Relaxed structures: Sc2GeTe

Films of Sc2GeTe with (11-20) faces were cut to different thicknesses. Each has the bulk's composition, and bare surfaces. Indices refer to the conventional cell of the ordered crystal (R3m). The in-plane lattice was held at the bulk's, and all atoms relaxed.

Sc2GeTe (R3m), relaxed in PBEsol:
{"group": "R3m", "cell": {"a": 3.96, "c": 20.055}, "sites": [["Ge", "3a", 0, 0, 0.4074], ["Sc", "3a", 0, 0, 0.81], ["Sc", "3a", 0, 0, 0.9997], ["Te", "3a", 0, 0, 0.237]]}

The (11-20) surface of Sc2GeTe (R3m), 4.0 Å film, relaxed in PBEsol:
8
Lattice="7.0652 -0.0001 0 -2.2196 6.49 0 0 0 14.98" pbc="T T F"
Te 1.478 1.893 6.218
Ge 5.247 0.57 6.346
Sc 2.397 4.536 6.904
Sc -0.98 3.034 7.139
Sc -2.09 6.279 7.841
Sc 3.507 1.291 8.076
Ge 4.137 3.815 8.634
Te 0.368 5.138 8.762

The (11-20) surface of Sc2GeTe (R3m), 5.9 Å film, relaxed in PBEsol:
12
Lattice="7.0652 -0.0001 0 -2.2196 6.49 0 0 0 16.9601" pbc="T T F"
Ge 5.207 0.548 6.395
Te 1.543 1.824 6.358
Sc 6.049 2.966 6.69
Sc 2.457 4.522 6.768
Sc -0.062 0.187 8.48
Sc 3.594 1.278 8.48
Ge 4.279 3.906 8.48
Te 0.231 5.01 8.48
Sc 2.457 4.522 10.192
Sc 6.049 2.966 10.271
Ge 5.207 0.548 10.565
Te 1.543 1.824 10.602

The (11-20) surface of Sc2GeTe (R3m), 7.9 Å film, relaxed in PBEsol:
16
Lattice="7.0652 -0.0001 0 -2.2196 6.49 0 0 0 18.9401" pbc="T T F"
Te 1.529 1.842 6.32
Ge 5.2 0.533 6.425
Sc 2.479 4.492 6.836
Sc 6.048 2.959 6.943
Sc 0.02 0.05 8.293
Sc 3.548 1.28 8.374
Te 0.308 5.008 8.534
Ge 4.213 3.903 8.635
Ge 5.323 0.658 10.305
Te 1.418 1.763 10.406
Sc -1.09 3.295 10.647
Sc 2.439 4.525 10.566
Sc 4.938 6.204 11.997
Sc 3.589 1.247 12.104
Ge 4.091 3.778 12.515
Te 0.42 5.087 12.62

The (11-20) surface of Sc2GeTe (R3m), 9.9 Å film, relaxed in PBEsol:
20
Lattice="7.0652 -0.0001 0 -2.2196 6.49 0 0 0 20.9201" pbc="T T F"
Te 1.54 1.793 6.341
Ge 5.221 0.511 6.434
Sc 2.453 4.472 6.768
Sc 6.058 2.934 6.875
Sc -0.009 0.084 8.409
Sc 3.579 1.268 8.451
Ge 4.198 3.892 8.541
Te 0.304 5.005 8.489
Ge 5.303 0.67 10.46
Te 1.453 1.761 10.46
Sc -1.092 3.264 10.46
Sc 2.485 4.552 10.46
Ge 4.198 3.892 12.38
Te 0.304 5.005 12.431
Sc -0.009 0.084 12.511
Sc 3.579 1.268 12.47
Sc 6.058 2.934 14.045
Sc 2.453 4.472 14.153
Ge 5.221 0.511 14.486
Te 1.54 1.793 14.579
